Relaxed structures: CuAlO2

The amount of Pt in CuAlO2 was varied, by putting it in place of one Al atom in cells of 32 and 16 atoms. In each cell the atoms and the lattice relaxed.

Pt substituting for Al in CuAlO2 (P63/mmc), 12.5% Pt, relaxed in r2SCAN (our DFT code):
{"group": "P-3m1", "cell": {"a": 5.784, "c": 11.343}, "sites": [["Al", "1b", 0, 0, 0.5], ["Al", "3e", 0, 0.5, 0], ["Al", "3f", 0, 0.5, 0.5], ["Cu", "2d", "1/3", "2/3", 0.7489], ["Cu", "6i", 0.1731, 0.3461, 0.2525], ["O", "2d", "1/3", "2/3", 0.5845], ["O", "2d", "1/3", "2/3", 0.9129], ["O", "6i", 0.1666, 0.3332, 0.4164], ["O", "6i", 0.1808, 0.3616, 0.0891], ["Pt", "1a", 0, 0, 0]]}

Pt substituting for Al in CuAlO2 (P63/mmc), 12.5% Pt, relaxed in PBEsol (our DFT code):
{"group": "P-3m1", "cell": {"a": 5.785, "c": 11.319}, "sites": [["Al", "1b", 0, 0, 0.5], ["Al", "3e", 0, 0.5, 0], ["Al", "3f", 0, 0.5, 0.5], ["Cu", "2d", "1/3", "2/3", 0.749], ["Cu", "6i", 0.1732, 0.3464, 0.2526], ["O", "2d", "1/3", "2/3", 0.585], ["O", "2d", "1/3", "2/3", 0.9128], ["O", "6i", 0.1666, 0.3332, 0.416], ["O", "6i", 0.1802, 0.3603, 0.0896], ["Pt", "1a", 0, 0, 0]]}

Pt substituting for Al in CuAlO2 (P63/mmc), 12.5% Pt, relaxed in r2SCAN+D3(BJ) (our DFT code):
{"group": "P-3m1", "cell": {"a": 5.756, "c": 11.322}, "sites": [["Al", "1b", 0, 0, 0.5], ["Al", "3e", 0, 0.5, 0], ["Al", "3f", 0, 0.5, 0.5], ["Cu", "2d", "1/3", "2/3", 0.7489], ["Cu", "6i", 0.1727, 0.3455, 0.2526], ["O", "2d", "1/3", "2/3", 0.5846], ["O", "2d", "1/3", "2/3", 0.9129], ["O", "6i", 0.1666, 0.3332, 0.4162], ["O", "6i", 0.1809, 0.3618, 0.0894], ["Pt", "1a", 0, 0, 0]]}

Pt substituting for Al in CuAlO2 (P63/mmc), 12.5% Pt, relaxed in HSE06 (VASP):
{"group": "P-3m1", "cell": {"a": 5.8, "c": 11.356}, "sites": [["Al", "1b", 0, 0, 0.5], ["Al", "3e", 0, 0.5, 0], ["Al", "3f", 0, 0.5, 0.5], ["Cu", "2d", "1/3", "2/3", 0.7488], ["Cu", "6i", 0.1723, 0.3445, 0.2525], ["O", "2d", "1/3", "2/3", 0.5842], ["O", "2d", "1/3", "2/3", 0.913], ["O", "6i", 0.1666, 0.3332, 0.4166], ["O", "6i", 0.1798, 0.3597, 0.0882], ["Pt", "1a", 0, 0, 0]]}

Pt substituting for Al in CuAlO2 (P63/mmc), 25% Pt, relaxed in r2SCAN (our DFT code):
16
Lattice="2.88 -0.0001 0.0904 -1.4401 2.4941 -0.0904 0.7125 -0.4114 23.2855" pbc="T T T"
Pt 2.869 0.003 0.103
O 0.665 1.275 1.393
Cu 0.612 1.306 3.184
O 0.553 1.34 5.049
Al -0.917 2.189 5.943
O 1.933 0.543 7.016
Cu 1.874 0.578 8.874
O 1.815 0.612 10.732
Al 3.225 -0.203 11.746
O 0.315 1.477 12.578
Cu 0.256 1.512 14.436
O 0.197 1.546 16.294
Al 3.047 -0.1 17.368
O 1.578 0.749 18.261
Cu 1.518 0.783 20.126
O 1.465 0.814 21.918

Pt substituting for Al in CuAlO2 (P63/mmc), 25% Pt, relaxed in PBEsol (our DFT code):
16
Lattice="2.8807 -0.0013 0.0903 -1.4414 2.4941 -0.0903 0.7142 -0.4124 23.2239" pbc="T T T"
Pt 2.87 0.002 0.103
O 0.666 1.274 1.384
Cu 0.609 1.307 3.171
O 0.551 1.34 5.028
Al -0.919 2.189 5.924
O 1.932 0.543 7.001
Cu 1.874 0.577 8.85
O 1.816 0.61 10.698
Al 3.227 -0.204 11.715
O 0.315 1.477 12.551
Cu 0.257 1.51 14.399
O 0.198 1.544 16.248
Al 3.05 -0.102 17.325
O 1.58 0.747 18.221
Cu 1.522 0.78 20.078
O 1.466 0.812 21.864

Pt substituting for Al in CuAlO2 (P63/mmc), 25% Pt, relaxed in r2SCAN+D3(BJ) (our DFT code):
16
Lattice="2.8633 0.0015 0.0888 -1.4304 2.4805 -0.0888 0.6969 -0.4024 23.2505" pbc="T T T"
Pt 2.852 0.005 0.101
O 0.663 1.269 1.397
Cu 0.601 1.304 3.182
O 0.542 1.339 5.042
Al -0.918 2.182 5.937
O 1.914 0.546 7.009
Cu 1.857 0.579 8.861
O 1.799 0.613 10.714
Al 3.201 -0.196 11.727
O 0.309 1.473 12.562
Cu 0.251 1.507 14.414
O 0.193 1.54 16.267
Al 3.026 -0.096 17.339
O 1.566 0.747 18.233
Cu 1.506 0.782 20.093
O 1.445 0.817 21.879

Pt substituting for Al in CuAlO2 (P63/mmc), 25% Pt, relaxed in HSE06 (VASP):
16
Lattice="2.8851 0.005 0.0913 -1.4382 2.5011 -0.0913 0.7204 -0.4159 23.2902" pbc="T T T"
Pt 2.874 0.008 0.104
O 0.669 1.281 1.372
Cu 0.616 1.312 3.178
O 0.56 1.344 5.045
Al -0.911 2.193 5.937
O 1.941 0.547 7.01
Cu 1.883 0.581 8.873
O 1.823 0.615 10.736
Al 3.234 -0.2 11.749
O 0.321 1.482 12.579
Cu 0.262 1.516 14.442
O 0.204 1.55 16.305
Al 3.056 -0.097 17.378
O 1.585 0.752 18.27
Cu 1.528 0.785 20.137
O 1.476 0.815 21.943
